Relaxed structures: ZnSnS3

The crystal structure of ZnSnS3 was changed from P3m1 to Cm or R3c. The composition was held, and the atoms and the lattice relaxed within each structure's symmetry.

ZnSnS3 (R3c), relaxed in PBE+D3(BJ) (VASP):
{"group": "R3c", "cell": {"a": 6.363, "c": 17.116}, "sites": [["S", "18b", 0.0398, 0.3588, 0.7697], ["Sn", "6a", 0, 0, 0.4957], ["Zn", "6a", 0, 0, 0.2059]]}
